Crystal record: Ba3Ni4P4 (Immm)

The starting structure is that of Li4Ba3As4 (Immm), with Li replaced by Ni, and As replaced by P.

Method
VASP relaxed the atoms and the lattice in PBE, with PBE PAW potentials (P, Ni_pv, Ba_sv_GW), a 520 eV cutoff, Gaussian smearing of 0.1 eV and 7×7×7 k-points along the computed cell's own vectors. The spins are collinear and spin–orbit coupling is left out, so no moment has an orbital part. An atom's moment is the part within a sphere round it, so the atoms' moments needn't add up to the cell's.

Computing times, on virtual CPUs of a shared server
Method | k-points | Work | Runs | Total CPU time
PBE (VASP) | 7×7×7 | 1 cell of 11 atoms, relaxed | 6 | 10 h
A total includes any relaxation, mostly from another method's geometry, and further runs for band edges, spin states, other properties or references, whose cells and meshes can differ.

A machine-learned potential finds that the relaxed structure, once disturbed, distorts and gains about 68 meV per atom or more. The atoms moved far, or the cell changed much in shape, as it relaxed. So its bonds may not be those of the starting structure. The PBE formation energy is against the pure elements, each relaxed by the same method, and has no fitted corrections. In a test on known compounds, such values lay typically 0.05 eV per atom from measured enthalpies, and over 0.18 in one case of ten. It doesn't show whether the crystal is stable against other compounds.

Results
Property | Method and value
Net spin moment of the 11-atom cell | PBE gives 0.00 μB
Formation energy | PBE gives −0.648 eV/atom
Volume | PBE gives 22.89 Å³ per atom

In PBE the state given has no atom with a moment of 0.1 μB or more, and no gap or one of under 0.1 eV. Its spins started with sizes of 1.5 μB on Ni. The crystal was first relaxed from a start with parallel spins, and two other patterns of signs were then tried at that geometry. Both ended with much the same moments as the first. An order that wasn't tried may lie lower. The relaxation kept the symmetry of the atoms and their starting spins. Any distortions of under 0.02 Å were then averaged out.

Structure
The crystal is orthorhombic (Immm). Its 11-atom cell in fractional coordinates:
a, b, c = 3.983, 6.663, 10.25 Å; α, β, γ = 108.97°, 101.2°, 90°
P 0.5 0.3395 0
P 0.7708 0.7708 0.5415
P 0.2292 0.2292 0.4585
P 0.5 0.6605 0
Ni 0.7223 0.0409 0.4446
Ni 0.2777 0.9591 0.5554
Ni 0.2777 0.5963 0.5554
Ni 0.7223 0.4037 0.4446
Ba 0.1218 0.6218 0.2436
Ba 0.8782 0.3782 0.7564
Ba 0 0 0

Spin moments in μB, in the same order of atoms:
PBE: 0.00 0.00 0.00 0.00 0.00 0.00 0.00 0.00 0.00 0.00 0.00